Relaxed structures: Hf4Zr3C2N5

One point defect at a time was put into Hf4Zr3C2N5: Zr vacancy (site 1 of 3); Hf-on-Zr antisite (site 2 of 3); Hf vacancy (site 1 of 4). The perfect cell has 42 atoms. Its lattice was held, and the atoms relaxed.

Hf4Zr3C2N5 (P1), relaxed in r2SCAN:
42
Lattice="-4.871 2.8114 0.0008 0.0007 5.6241 -0.0008 0.0048 1.8773 -18.5093" pbc="T T T"
N -3.243 3.752 -17.208
N 0.005 3.752 -17.209
N -1.619 6.564 -17.209
Zr -1.619 2.814 -15.921
Zr -3.243 5.626 -15.921
Zr 0.005 5.626 -15.922
N 0.004 1.877 -14.576
N -1.62 4.689 -14.576
N -3.243 7.501 -14.576
Hf -3.244 3.751 -13.205
Hf 0.003 3.751 -13.206
Hf -1.62 6.563 -13.206
C -1.621 2.814 -11.956
C -3.244 5.626 -11.956
C 0.004 5.626 -11.957
Hf 0.003 1.876 -10.576
Hf -1.621 4.688 -10.576
Hf -3.244 7.5 -10.576
C -3.245 3.75 -9.224
C 0.003 3.751 -9.225
C -1.621 6.563 -9.225
Zr -1.621 2.813 -7.935
Zr -3.245 5.625 -7.935
Zr 0.003 5.626 -7.936
N 0.002 1.875 -6.484
N -1.622 4.687 -6.484
N -3.245 7.499 -6.484
Hf -3.246 3.75 -5.234
Hf 0.002 3.75 -5.234
Hf -1.622 6.562 -5.234
N -1.622 2.812 -3.946
N -3.246 5.624 -3.946
N 0.002 5.624 -3.947
Hf 0.001 1.875 -2.645
Hf -1.623 4.687 -2.645
Hf -3.246 7.499 -2.645
N -3.247 3.749 -1.389
N 0.001 3.75 -1.389
N -1.623 6.561 -1.389
Zr -1.623 2.812 -0.01
Zr -3.247 5.624 -0.01
Zr 0.001 5.624 -0.011

Hf4Zr3C2N5 (P1), relaxed in PBEsol:
42
Lattice="-4.8398 2.7934 0.0009 0.0007 5.5881 -0.0009 0.0054 1.8656 -18.3758" pbc="T T T"
N -3.221 3.728 -17.086
N 0.005 3.728 -17.087
N -1.608 6.522 -17.087
Zr -1.609 2.796 -15.802
Zr -3.222 5.59 -15.802
Zr 0.005 5.591 -15.803
N 0.004 1.865 -14.471
N -1.609 4.659 -14.471
N -3.222 7.453 -14.471
Hf -3.223 3.727 -13.119
Hf 0.004 3.727 -13.12
Hf -1.609 6.521 -13.12
C -1.61 2.796 -11.863
C -3.223 5.59 -11.863
C 0.004 5.59 -11.864
Hf 0.003 1.864 -10.501
Hf -1.61 4.658 -10.501
Hf -3.223 7.452 -10.501
C -3.224 3.727 -9.159
C 0.003 3.727 -9.16
C -1.61 6.521 -9.16
Zr -1.61 2.796 -7.868
Zr -3.223 5.589 -7.868
Zr 0.003 5.59 -7.869
N 0.002 1.863 -6.451
N -1.611 4.657 -6.451
N -3.224 7.451 -6.451
Hf -3.225 3.726 -5.199
Hf 0.002 3.726 -5.2
Hf -1.611 6.52 -5.2
N -1.612 2.794 -3.916
N -3.225 5.588 -3.916
N 0.002 5.588 -3.917
Hf 0.001 1.863 -2.625
Hf -1.612 4.657 -2.625
Hf -3.225 7.451 -2.625
N -3.226 3.725 -1.367
N 0.001 3.726 -1.368
N -1.612 6.519 -1.368
Zr -1.613 2.794 -0.012
Zr -3.226 5.588 -0.012
Zr 0.001 5.588 -0.013

A neutral Zr vacancy (site 1 of 3) in Hf4Zr3C2N5 (P1), 42-atom cell, relaxed in r2SCAN:
41
Lattice="-4.871 2.8114 0.0008 0.0007 5.6241 -0.0008 0.0048 1.8773 -18.5093" pbc="T T T"
N -3.303 3.717 -17.177
N -4.807 6.529 -17.177
N -1.619 6.635 -17.176
Zr -1.619 2.877 -15.972
Zr -3.19 5.596 -15.97
Zr -0.049 5.596 -15.971
N 0.003 1.877 -14.605
N -1.62 4.687 -14.562
N -3.242 7.501 -14.605
Hf -3.241 3.752 -13.23
Hf 0 3.753 -13.231
Hf -1.62 6.561 -13.231
C -1.621 2.815 -11.968
C -3.243 5.625 -11.966
C 0.003 5.625 -11.967
Hf 0.003 1.876 -10.586
Hf -1.621 4.688 -10.58
Hf -3.245 7.5 -10.586
C -3.242 3.75 -9.228
C 0 3.75 -9.229
C -1.621 6.565 -9.229
Zr -1.621 2.813 -7.946
Zr -3.244 5.625 -7.922
Zr 0.003 5.625 -7.923
N 0.001 1.878 -6.474
N -1.621 4.684 -6.473
N -3.244 7.501 -6.474
Hf -3.227 3.739 -5.222
Hf -0.016 3.74 -5.223
Hf -1.621 6.582 -5.222
N -1.622 2.813 -3.94
N -3.245 5.623 -3.93
N 0.002 5.623 -3.93
Hf -0.061 1.911 -2.571
Hf -1.623 4.614 -2.568
Hf -3.184 7.535 -2.571
N -3.304 3.782 -1.421
N -1.622 6.493 -1.424
N -4.812 6.594 -1.421
Zr -4.87 2.812 -0.01
Zr -3.248 5.623 -0.011

A neutral Zr vacancy (site 1 of 3) in Hf4Zr3C2N5 (P1), 42-atom cell, relaxed in PBEsol:
41
Lattice="-4.8398 2.7934 0.0009 0.0007 5.5881 -0.0009 0.0054 1.8656 -18.3758" pbc="T T T"
N -3.275 3.697 -17.059
N -4.782 6.491 -17.06
N -1.608 6.585 -17.059
Zr -1.609 2.856 -15.853
Zr -0.045 5.562 -15.851
Zr -3.172 5.562 -15.85
N 0.003 1.865 -14.501
N -1.609 4.658 -14.46
N -3.221 7.453 -14.501
Hf -3.22 3.728 -13.144
Hf 0 3.729 -13.145
Hf -1.609 6.519 -13.145
C -1.61 2.797 -11.876
C -3.222 5.589 -11.874
C 0.003 5.589 -11.875
Hf 0.003 1.864 -10.51
Hf -1.61 4.658 -10.504
Hf -3.223 7.452 -10.51
C -3.222 3.726 -9.163
C 0.001 3.726 -9.164
C -1.61 6.522 -9.163
Zr -1.61 2.795 -7.877
Zr -3.223 5.589 -7.854
Zr 0.003 5.589 -7.855
N 0.001 1.866 -6.442
N -1.611 4.655 -6.442
N -3.223 7.453 -6.442
Hf -3.208 3.716 -5.185
Hf -0.014 3.717 -5.186
Hf -1.611 6.538 -5.185
N -1.612 2.795 -3.911
N -3.224 5.587 -3.896
N 0.002 5.588 -3.897
Hf -0.057 1.897 -2.557
Hf -1.612 4.588 -2.554
Hf -3.167 7.485 -2.557
N -3.277 3.755 -1.395
N -4.786 6.549 -1.395
N -1.612 6.458 -1.398
Zr -4.838 2.794 -0.011
Zr -3.228 5.587 -0.012

A neutral Hf-on-Zr antisite (site 2 of 3) in Hf4Zr3C2N5 (P1), 42-atom cell, relaxed in r2SCAN:
42
Lattice="-4.871 2.8114 0.0008 0.0007 5.6241 -0.0008 0.0048 1.8773 -18.5093" pbc="T T T"
N -3.243 3.751 -17.207
N -4.866 6.563 -17.207
N -1.619 6.564 -17.208
Zr -1.619 2.812 -15.921
Zr -3.244 5.627 -15.919
Zr -4.865 8.439 -15.92
N 0.004 1.877 -14.572
N -1.62 4.689 -14.574
N -3.243 7.501 -14.572
Hf -3.244 3.75 -13.2
Hf 0.003 3.75 -13.201
Hf -1.62 6.565 -13.201
C -1.621 2.814 -11.95
C -3.244 5.626 -11.948
C 0.004 5.626 -11.949
Hf -4.867 4.687 -10.57
Hf -1.621 4.69 -10.571
Hf -3.245 7.499 -10.57
C -3.233 3.744 -9.21
C -0.008 3.744 -9.211
C -1.621 6.576 -9.211
Hf -1.621 2.813 -7.948
Zr -3.244 5.625 -7.93
Zr 0.003 5.626 -7.93
N -0.019 1.887 -6.5
N -1.622 4.664 -6.5
N -3.225 7.51 -6.5
Hf -3.241 3.747 -5.237
Hf -0.004 3.748 -5.238
Hf -1.622 6.567 -5.238
N -1.622 2.812 -3.95
N -3.246 5.624 -3.953
N 0.002 5.624 -3.954
Hf -0.002 1.877 -2.651
Hf -1.623 4.684 -2.651
Hf -3.243 7.5 -2.651
N -3.247 3.75 -1.392
N -4.869 6.562 -1.392
N -1.623 6.561 -1.393
Zr -1.623 2.812 -0.008
Zr -3.247 5.624 -0.013
Zr 0.001 5.624 -0.013

A neutral Hf-on-Zr antisite (site 2 of 3) in Hf4Zr3C2N5 (P1), 42-atom cell, relaxed in PBEsol:
42
Lattice="-4.8398 2.7934 0.0009 0.0007 5.5881 -0.0009 0.0054 1.8656 -18.3758" pbc="T T T"
N -3.222 3.728 -17.086
N 0.005 3.728 -17.087
N -1.608 6.522 -17.087
Zr -1.609 2.795 -15.801
Zr -3.223 5.591 -15.8
Zr -4.833 8.385 -15.8
N 0.005 1.865 -14.468
N -1.609 4.659 -14.469
N -3.222 7.453 -14.468
Hf -3.222 3.726 -13.115
Hf 0.003 3.726 -13.116
Hf -1.609 6.523 -13.116
C -1.61 2.796 -11.858
C -3.223 5.59 -11.856
C 0.004 5.59 -11.857
Hf -4.835 4.657 -10.495
Hf -1.61 4.66 -10.497
Hf -3.224 7.451 -10.496
C -3.215 3.721 -9.147
C -0.006 3.722 -9.148
C -1.61 6.531 -9.149
Hf -1.61 2.796 -7.878
Zr -3.223 5.589 -7.864
Zr 0.003 5.59 -7.865
N -0.016 1.873 -6.464
N -1.611 4.637 -6.465
N -3.206 7.461 -6.464
Hf -3.222 3.725 -5.203
Hf -0.001 3.725 -5.204
Hf -1.611 6.522 -5.203
N -1.612 2.794 -3.921
N -3.225 5.588 -3.922
N 0.002 5.588 -3.923
Hf 0 1.864 -2.63
Hf -1.612 4.655 -2.63
Hf -3.224 7.452 -2.63
N -3.226 3.725 -1.37
N 0.001 3.726 -1.371
N -1.612 6.519 -1.371
Zr -1.613 2.794 -0.012
Zr -3.226 5.588 -0.014
Zr 0.001 5.588 -0.015

A neutral Hf vacancy (site 1 of 4) in Hf4Zr3C2N5 (P1), 42-atom cell, relaxed in r2SCAN:
41
Lattice="-4.871 2.8114 0.0008 0.0007 5.6241 -0.0008 0.0048 1.8773 -18.5093" pbc="T T T"
N -3.243 3.752 -17.233
N 0.004 3.753 -17.234
N -1.619 6.563 -17.202
Zr -1.62 2.773 -15.945
Zr -3.208 5.647 -15.944
Zr -0.031 5.647 -15.945
N 0.002 1.875 -14.581
N -1.62 4.691 -14.583
N -3.242 7.499 -14.581
Hf -3.244 3.751 -13.221
Hf 0.003 3.751 -13.222
Hf -1.62 6.563 -13.192
C -1.621 2.813 -11.958
C -3.243 5.626 -11.958
C 0.002 5.626 -11.959
Hf -4.867 4.688 -10.566
Hf -1.621 4.687 -10.572
Hf -3.245 7.5 -10.566
C -3.243 3.751 -9.222
C 0.002 3.752 -9.222
C -1.62 6.561 -9.22
Zr -1.621 2.814 -7.92
Zr -3.243 5.623 -7.92
Zr 0.001 5.624 -7.921
N 0.002 1.875 -6.457
N -1.621 4.688 -6.48
N -3.244 7.499 -6.457
Hf -3.208 3.771 -5.198
Hf -0.036 3.772 -5.199
Hf -1.622 6.518 -5.198
N -1.622 2.713 -3.999
N -3.331 5.673 -3.998
N -4.783 8.485 -3.999
Hf 0.001 1.876 -2.596
Hf -3.247 7.499 -2.596
N -3.34 3.696 -1.348
N -4.778 6.508 -1.349
N -1.623 6.669 -1.349
Zr -1.623 2.905 -0.061
Zr -3.167 5.578 -0.059
Zr -0.08 5.578 -0.061

A neutral Hf vacancy (site 1 of 4) in Hf4Zr3C2N5 (P1), 42-atom cell, relaxed in PBEsol:
41
Lattice="-4.8398 2.7934 0.0009 0.0007 5.5881 -0.0009 0.0054 1.8656 -18.3758" pbc="T T T"
N -3.221 3.728 -17.114
N 0.004 3.729 -17.115
N -1.608 6.521 -17.086
Zr -1.609 2.766 -15.826
Zr -3.196 5.606 -15.825
Zr -0.021 5.606 -15.826
N 0.003 1.864 -14.476
N -1.609 4.66 -14.478
N -3.221 7.451 -14.477
Hf -3.223 3.727 -13.134
Hf 0.004 3.728 -13.135
Hf -1.609 6.521 -13.111
C -1.61 2.795 -11.865
C -3.222 5.59 -11.865
C 0.003 5.59 -11.866
Hf -4.836 4.658 -10.491
Hf -1.61 4.658 -10.497
Hf -3.223 7.452 -10.492
C -3.222 3.727 -9.155
C 0.002 3.728 -9.156
C -1.61 6.519 -9.154
Zr -1.61 2.797 -7.851
Zr -3.221 5.587 -7.851
Zr 0.002 5.588 -7.852
N -1.611 4.658 -6.452
N 0.002 1.863 -6.424
N -3.223 7.451 -6.424
Hf -3.185 3.749 -5.161
Hf -0.037 3.749 -5.162
Hf -1.611 6.474 -5.161
N -1.612 2.71 -3.96
N -3.297 5.63 -3.959
N -4.764 8.424 -3.96
Hf -4.838 4.657 -2.587
Hf -3.226 7.451 -2.588
N -3.304 3.68 -1.331
N -4.762 6.475 -1.332
N -1.612 6.61 -1.332
Zr -1.613 2.873 -0.059
Zr -3.159 5.549 -0.058
Zr -0.067 5.549 -0.059
